Relaxed structures: Ca3MgF8

In Ca3MgF8, every Mg atom was replaced by Be, Zn or Cd. Each began in the structure of Ca3MgF8, and the atoms and the lattice relaxed within its symmetry.

Ca3ZnF8 (Cmmm), unstable to distortion according to a learned potential, relaxed in PBE (GPAW):
{"group": "Cmmm", "cell": {"a": 7.587, "b": 10.814, "c": 3.849}, "sites": [["Ca", "2d", 0, 0, 0.5], ["Ca", "4e", 0.25, 0.25, 0], ["F", "4i", 0, 0.1255, 0], ["F", "4i", 0, 0.3824, 0], ["F", "8q", 0.2374, 0.3786, 0.5], ["Zn", "2c", 0, 0.5, 0.5]]}

Ca3CdF8 (Cmmm), relaxed in PBE (GPAW):
{"group": "Cmmm", "cell": {"a": 7.792, "b": 11.011, "c": 3.889}, "sites": [["Ca", "2d", 0, 0, 0.5], ["Ca", "4e", 0.25, 0.25, 0], ["Cd", "2c", 0, 0.5, 0.5], ["F", "4i", 0, 0.1254, 0], ["F", "4i", 0, 0.3753, 0], ["F", "8q", 0.2495, 0.3751, 0.5]]}

Ca3CdF8 (Cmmm), held on the lattice of Ca3MgF8, relaxed in PBE (GPAW):
{"group": "Cmmm", "cell": {"a": 7.559, "b": 10.795, "c": 3.843}, "sites": [["Ca", "2d", 0, 0, 0.5], ["Ca", "4e", 0.25, 0.25, 0], ["Cd", "2c", 0, 0.5, 0.5], ["F", "4i", 0, 0.1245, 0], ["F", "4i", 0, 0.3756, 0], ["F", "8q", 0.2497, 0.3742, 0.5]]}
